Relaxed structures: Hf3Ti3CoSeS

Biaxial strain was applied to Hf3Ti3CoSeS in the (0001) plane. Positive strain is tensile. The atoms and the rest of the lattice relaxed, so that the only stress is the imposed one.

Hf3Ti3CoSeS (P-6), relaxed in r2SCAN+SOC:
{"group": "P-6", "cell": {"a": 7.036, "c": 3.423}, "sites": [["Co", "1a", 0, 0, 0], ["Hf", "3j", 0.4182, 0.4065, 0], ["S", "1f", "2/3", "1/3", 0.5], ["Se", "1d", "1/3", "2/3", 0.5], ["Ti", "3k", 0.2451, 0.0034, 0.5]]}

Hf3Ti3CoSeS (P-6), -1.6% biaxial strain in the (0001) plane, relaxed in r2SCAN:
{"group": "P-6", "cell": {"a": 6.92, "c": 3.48}, "sites": [["Co", "1a", 0, 0, 0], ["Hf", "3j", 0.419, 0.4077, 0], ["S", "1f", "2/3", "1/3", 0.5], ["Se", "1d", "1/3", "2/3", 0.5], ["Ti", "3k", 0.2456, 0.0039, 0.5]]}

Hf3Ti3CoSeS (P-6), -1.6% biaxial strain in the (0001) plane, relaxed in PBEsol:
{"group": "P-6", "cell": {"a": 6.863, "c": 3.452}, "sites": [["Co", "1a", 0, 0, 0], ["Hf", "3j", 0.4196, 0.4075, 0], ["S", "1f", "2/3", "1/3", 0.5], ["Se", "1d", "1/3", "2/3", 0.5], ["Ti", "3k", 0.2474, 0.0043, 0.5]]}

Hf3Ti3CoSeS (P-6), -1.6% biaxial strain in the (0001) plane, relaxed in r2SCAN+SOC:
{"group": "P-6", "cell": {"a": 6.923, "c": 3.472}, "sites": [["Co", "1a", 0, 0, 0], ["Hf", "3j", 0.419, 0.4077, 0], ["S", "1f", "2/3", "1/3", 0.5], ["Se", "1d", "1/3", "2/3", 0.5], ["Ti", "3k", 0.2455, 0.0038, 0.5]]}

Hf3Ti3CoSeS (P-6), -1.6% biaxial strain in the (0001) plane, relaxed in HSE06:
{"group": "P-6", "cell": {"a": 6.918, "c": 3.461}, "sites": [["Co", "1a", 0, 0, 0], ["Hf", "3j", 0.42, 0.4092, 0], ["S", "1f", "2/3", "1/3", 0.5], ["Se", "1d", "1/3", "2/3", 0.5], ["Ti", "3k", 0.2436, 0.0036, 0.5]]}

Hf3Ti3CoSeS (P-6), -0.8% biaxial strain in the (0001) plane, relaxed in r2SCAN:
{"group": "P-6", "cell": {"a": 6.976, "c": 3.454}, "sites": [["Co", "1a", 0, 0, 0], ["Hf", "3j", 0.4185, 0.4071, 0], ["S", "1f", "2/3", "1/3", 0.5], ["Se", "1d", "1/3", "2/3", 0.5], ["Ti", "3k", 0.2453, 0.0037, 0.5]]}

Hf3Ti3CoSeS (P-6), -0.8% biaxial strain in the (0001) plane, relaxed in PBEsol:
{"group": "P-6", "cell": {"a": 6.919, "c": 3.425}, "sites": [["Co", "1a", 0, 0, 0], ["Hf", "3j", 0.4191, 0.4068, 0], ["S", "1f", "2/3", "1/3", 0.5], ["Se", "1d", "1/3", "2/3", 0.5], ["Ti", "3k", 0.2472, 0.0041, 0.5]]}

Hf3Ti3CoSeS (P-6), -0.8% biaxial strain in the (0001) plane, relaxed in r2SCAN+SOC:
{"group": "P-6", "cell": {"a": 6.979, "c": 3.447}, "sites": [["Co", "1a", 0, 0, 0], ["Hf", "3j", 0.4185, 0.4071, 0], ["S", "1f", "2/3", "1/3", 0.5], ["Se", "1d", "1/3", "2/3", 0.5], ["Ti", "3k", 0.2453, 0.0036, 0.5]]}

Hf3Ti3CoSeS (P-6), -0.8% biaxial strain in the (0001) plane, relaxed in HSE06:
{"group": "P-6", "cell": {"a": 6.975, "c": 3.437}, "sites": [["Co", "1a", 0, 0, 0], ["Hf", "3j", 0.4197, 0.4087, 0], ["S", "1f", "2/3", "1/3", 0.5], ["Se", "1d", "1/3", "2/3", 0.5], ["Ti", "3k", 0.2431, 0.0033, 0.5]]}

Hf3Ti3CoSeS (P-6), +0.8% biaxial strain in the (0001) plane, relaxed in r2SCAN:
{"group": "P-6", "cell": {"a": 7.089, "c": 3.407}, "sites": [["Co", "1a", 0, 0, 0], ["Hf", "3j", 0.418, 0.4061, 0], ["S", "1f", "2/3", "1/3", 0.5], ["Se", "1d", "1/3", "2/3", 0.5], ["Ti", "3k", 0.2447, 0.0032, 0.5]]}

Hf3Ti3CoSeS (P-6), +0.8% biaxial strain in the (0001) plane, relaxed in PBEsol:
{"group": "P-6", "cell": {"a": 7.03, "c": 3.375}, "sites": [["Co", "1a", 0, 0, 0], ["Hf", "3j", 0.4183, 0.4056, 0], ["S", "1f", "2/3", "1/3", 0.5], ["Se", "1d", "1/3", "2/3", 0.5], ["Ti", "3k", 0.2467, 0.0036, 0.5]]}

Hf3Ti3CoSeS (P-6), +0.8% biaxial strain in the (0001) plane, relaxed in r2SCAN+SOC:
{"group": "P-6", "cell": {"a": 7.092, "c": 3.399}, "sites": [["Co", "1a", 0, 0, 0], ["Hf", "3j", 0.418, 0.406, 0], ["S", "1f", "2/3", "1/3", 0.5], ["Se", "1d", "1/3", "2/3", 0.5], ["Ti", "3k", 0.2449, 0.0032, 0.5]]}

Hf3Ti3CoSeS (P-6), +0.8% biaxial strain in the (0001) plane, relaxed in HSE06:
{"group": "P-6", "cell": {"a": 7.087, "c": 3.393}, "sites": [["Co", "1a", 0, 0, 0], ["Hf", "3j", 0.4195, 0.408, 0], ["S", "1f", "2/3", "1/3", 0.5], ["Se", "1d", "1/3", "2/3", 0.5], ["Ti", "3k", 0.2421, 0.0029, 0.5]]}

Hf3Ti3CoSeS (P-6), +1.6% biaxial strain in the (0001) plane, relaxed in r2SCAN:
{"group": "P-6", "cell": {"a": 7.145, "c": 3.382}, "sites": [["Co", "1a", 0, 0, 0], ["Hf", "3j", 0.4179, 0.4056, 0], ["S", "1f", "2/3", "1/3", 0.5], ["Se", "1d", "1/3", "2/3", 0.5], ["Ti", "3k", 0.2445, 0.003, 0.5]]}

Hf3Ti3CoSeS (P-6), +1.6% biaxial strain in the (0001) plane, relaxed in PBEsol:
{"group": "P-6", "cell": {"a": 7.086, "c": 3.349}, "sites": [["Co", "1a", 0, 0, 0], ["Hf", "3j", 0.418, 0.405, 0], ["S", "1f", "2/3", "1/3", 0.5], ["Se", "1d", "1/3", "2/3", 0.5], ["Ti", "3k", 0.2466, 0.0034, 0.5]]}

Hf3Ti3CoSeS (P-6), +1.6% biaxial strain in the (0001) plane, relaxed in r2SCAN+SOC:
{"group": "P-6", "cell": {"a": 7.148, "c": 3.375}, "sites": [["Co", "1a", 0, 0, 0], ["Hf", "3j", 0.4179, 0.4056, 0], ["S", "1f", "2/3", "1/3", 0.5], ["Se", "1d", "1/3", "2/3", 0.5], ["Ti", "3k", 0.2446, 0.0029, 0.5]]}

Hf3Ti3CoSeS (P-6), +1.6% biaxial strain in the (0001) plane, relaxed in HSE06:
{"group": "P-6", "cell": {"a": 7.143, "c": 3.371}, "sites": [["Co", "1a", 0, 0, 0], ["Hf", "3j", 0.4195, 0.4077, 0], ["S", "1f", "2/3", "1/3", 0.5], ["Se", "1d", "1/3", "2/3", 0.5], ["Ti", "3k", 0.2417, 0.0027, 0.5]]}

Hf3Ti3CoSeS (P-6), +1.6% biaxial strain in the (0001) plane, other dimensions held, relaxed in r2SCAN:
{"group": "P-6", "cell": {"a": 7.145, "c": 3.43}, "sites": [["Co", "1a", 0, 0, 0], ["Hf", "3j", 0.418, 0.4057, 0], ["S", "1f", "2/3", "1/3", 0.5], ["Se", "1d", "1/3", "2/3", 0.5], ["Ti", "3k", 0.2437, 0.0031, 0.5]]}

Hf3Ti3CoSeS (P-6), +1.6% biaxial strain in the (0001) plane, other dimensions held, relaxed in PBEsol:
{"group": "P-6", "cell": {"a": 7.086, "c": 3.4}, "sites": [["Co", "1a", 0, 0, 0], ["Hf", "3j", 0.4183, 0.4052, 0], ["S", "1f", "2/3", "1/3", 0.5], ["Se", "1d", "1/3", "2/3", 0.5], ["Ti", "3k", 0.2458, 0.0036, 0.5]]}

Hf3Ti3CoSeS (P-6), +1.6% biaxial strain in the (0001) plane, other dimensions held, relaxed in r2SCAN+SOC:
{"group": "P-6", "cell": {"a": 7.148, "c": 3.423}, "sites": [["Co", "1a", 0, 0, 0], ["Hf", "3j", 0.4179, 0.4057, 0], ["S", "1f", "2/3", "1/3", 0.5], ["Se", "1d", "1/3", "2/3", 0.5], ["Ti", "3k", 0.2439, 0.0031, 0.5]]}

Hf3Ti3CoSeS (P-6), +1.6% biaxial strain in the (0001) plane, other dimensions held, relaxed in HSE06:
{"group": "P-6", "cell": {"a": 7.143, "c": 3.414}, "sites": [["Co", "1a", 0, 0, 0], ["Hf", "3j", 0.4194, 0.4077, 0], ["S", "1f", "2/3", "1/3", 0.5], ["Se", "1d", "1/3", "2/3", 0.5], ["Ti", "3k", 0.2408, 0.0028, 0.5]]}
